Hexagonal WRuC2 from first principles

This crystal was derived from WCrC2 (P-6m2; itself made from WC by substitution) by replacing Cr by Ru.

Method
PBEsol: plane-wave DFT (GPAW), gave the structure
MACE-MPA-0: machine-learned potential, relaxed for itself

Computing times, on virtual CPUs of a shared server
Method | k-points | One run
PBEsol (GPAW) | 14×14×7 | 46 s on 2 CPUs
LAK (VASP) | 14×14×7 | not given
MACE-MPA-0 | n/a | under 1 s on 1 CPU
One run is the wall time to compute the 4-atom cell from scratch, at fixed geometry with those k-points, plus any analysis of its bands, orbitals and charges, which differs between methods.

The formation energy's elemental references include diamond-cubic C. The plasma energy is the unscreened one, from the bands' slopes on the Fermi surface, which was sampled on a fine grid of its own, and not on the k-mesh. It is not the plasmon's energy, which is shifted by transitions between bands. Among metals that have been measured, Drude fits to optical data mostly come within 10% of such values for simple and noble metals. They are up to about 40% lower for transition metals and their compounds, and lower still for strongly correlated ones. The mean over directions is a root mean square. Spin-orbit coupling can matter with W: in tests on metals with 5d elements, it lowered the plasma energy by 5% typically and 17% at most. The product ρλ of resistivity and mean free path follows from the Fermi surface alone, which was sampled on a fine grid of its own, and not on the k-mesh. It assumes one mean free path λ for all electrons, and gives neither ρ nor λ by itself. The smaller it is, the less resistivity a thin film's or wire's surfaces add. As a guide to real films it is rough: among metals that have been measured, fits to resistivity against thickness match it for some, and are larger for most, at times tenfold. The mean over directions is a harmonic one. Spin-orbit coupling can matter with W: in tests on W and Pt, it raised ρλ by 10 to 25%.

Properties
Method | Formation energy (eV/atom) | Volume per atom (Å³) | Drude plasma energy (mean over directions), in eV | Resistivity times mean free path, ρλ (mean over directions), in 10⁻¹⁶ Ω m²
PBEsol | 0.224 | 9.97 | 5.43 | 8.4
MACE-MPA-0 | 0.245 | 10.01 | n/a | n/a

It has no band gap in PBEsol, and the states at the Fermi level are mainly Ru d and W d.

Stability
At 0 K, MACE-MPA-0 finds no imaginary vibration in a supercell of 16 atoms. In PBEsol it is unstable against its elements.

Structure
The crystal is hexagonal (P-6m2). Its primitive cell in extended XYZ format, in Å:
4
Lattice="2.8857 0 0 -1.4428 2.4991 0 0 0 5.528" pbc="T T T"
C 1.443 0.833 1.386
C 1.443 0.833 4.142
Ru 0 0 2.764
W 0 0 0